Relaxed structures: CrVO4

A uniaxial stress strained CrVO4 along [001]. Positive strain is tensile. Indices refer to the conventional cell of the ordered crystal (Cmmm). On the tetragonal axes of the simpler crystal in which V and Cr aren't told apart, [001] is of the type <001>. The atoms and the rest of the lattice relaxed, so that the only stress is the imposed one.

CrVO4 (Cmmm), spin-polarized, unstable to distortion according to a learned potential, relaxed in PBE (VASP):
{"group": "Cmmm", "cell": {"a": 6.36, "b": 6.432, "c": 2.882}, "sites": [["Cr", "2a", 0, 0, 0], ["O", "4h", 0.1995, 0, 0.5], ["O", "4i", 0, 0.3027, 0], ["V", "2c", 0, 0.5, 0.5]]}

CrVO4 (Cmmm), -1% uniaxial strain along [001], spin-polarized, relaxed in PBE (VASP):
{"group": "Cmmm", "cell": {"a": 6.38, "b": 6.452, "c": 2.853}, "sites": [["Cr", "2a", 0, 0, 0], ["O", "4h", 0.2, 0, 0.5], ["O", "4i", 0, 0.3022, 0], ["V", "2c", 0, 0.5, 0.5]]}

CrVO4 (Cmmm), -2% uniaxial strain along [001], spin-polarized, relaxed in PBE (VASP):
{"group": "Cmmm", "cell": {"a": 6.399, "b": 6.472, "c": 2.824}, "sites": [["Cr", "2a", 0, 0, 0], ["O", "4h", 0.2005, 0, 0.5], ["O", "4i", 0, 0.3017, 0], ["V", "2c", 0, 0.5, 0.5]]}

CrVO4 (Cmmm), -3% uniaxial strain along [001], spin-polarized, relaxed in PBE (VASP):
{"group": "Cmmm", "cell": {"a": 6.419, "b": 6.491, "c": 2.795}, "sites": [["Cr", "2a", 0, 0, 0], ["O", "4h", 0.201, 0, 0.5], ["O", "4i", 0, 0.3011, 0], ["V", "2c", 0, 0.5, 0.5]]}

CrVO4 (Cmmm), -3% uniaxial strain along [001], other dimensions held, spin-polarized, relaxed in PBE (VASP):
{"group": "Cmmm", "cell": {"a": 6.36, "b": 6.432, "c": 2.795}, "sites": [["Cr", "2a", 0, 0, 0], ["O", "4h", 0.2012, 0, 0.5], ["O", "4i", 0, 0.3004, 0], ["V", "2c", 0, 0.5, 0.5]]}
